ZrSn2SiO8 (Cm)

ZrSn2SiO8 was derived from GeSi3O8 (Fmm2; itself made from SiO2 by substitution) by replacing Ge by Sn, then replacing Sn by Zr, then replacing 66.7% of the Si by Sn in an ordered pattern.

Method
We optimised the atoms and lattice with plane-wave PBE in VASP, keeping the symmetry. We then ran r2SCAN (VASP) on the result. For comparison we relaxed it with the machine-learned potential SevenNet-l3i5.

Computing times, on virtual CPUs of a shared server
Method | k-points | One run
PBE (VASP) | 5×5×5 | 4 min on 4 CPUs
r2SCAN (VASP) | 5×5×5 | 9.6 min on 6 CPUs
SevenNet-l3i5 | n/a | under 1 s on 1 CPU
One run is the wall time to compute the 12-atom cell from scratch, at fixed geometry with those k-points, plus any analysis of its bands, orbitals and charges, which differs between methods.

A machine-learned potential finds that this structure, once disturbed, distorts and gains at least 20 meV per atom.

Properties
Property | PBE | SevenNet-l3i5 | r2SCAN
Band gap (eV) | 2.97 | n/a | 3.57
Formation energy (eV/atom) | −2.125 | −2.095 | n/a
Volume per atom (Å³) | 27.06 | 27.27 | n/a
Harmonic-mean electron mass (m_e) | 1.151 | n/a | n/a

In PBE the gap is direct; the valence edge is mainly O p; the conduction edge is mainly Sn s, O p and O s.

Stability
At 0 K, SevenNet-l3i5 finds it unstable, with imaginary vibration at the zone centre (down to 81i cm⁻¹).

Structure
Monoclinic, Cm (No. 8), with a = 14.195 Å, b = 6.024 Å, c = 10.361 Å, β = 132.9°
O 4b (0.2419, 0.224, 0.0023), 4b (0.2656, 0.251, 0.5043), 2a (0.0237, 0, 0.8145), 2a (0.7730, 0, 0.7804), 2a (0.1905, 0, 0.1687), 2a (0.9937, 0, 0.2129)
Si 2a (0.1752, 0, 0.9975)
Sn 2a (0.8388, 0, 0.6653), 2a (0.8119, 0, 0.0011)
Zr 2a (0.1784, 0, 0.3465)

Zr has 4 O at 1.94 to 1.96 Å; Si has 4 O at 1.63 Å; Sn has 4 O at 1.94 to 1.95 Å.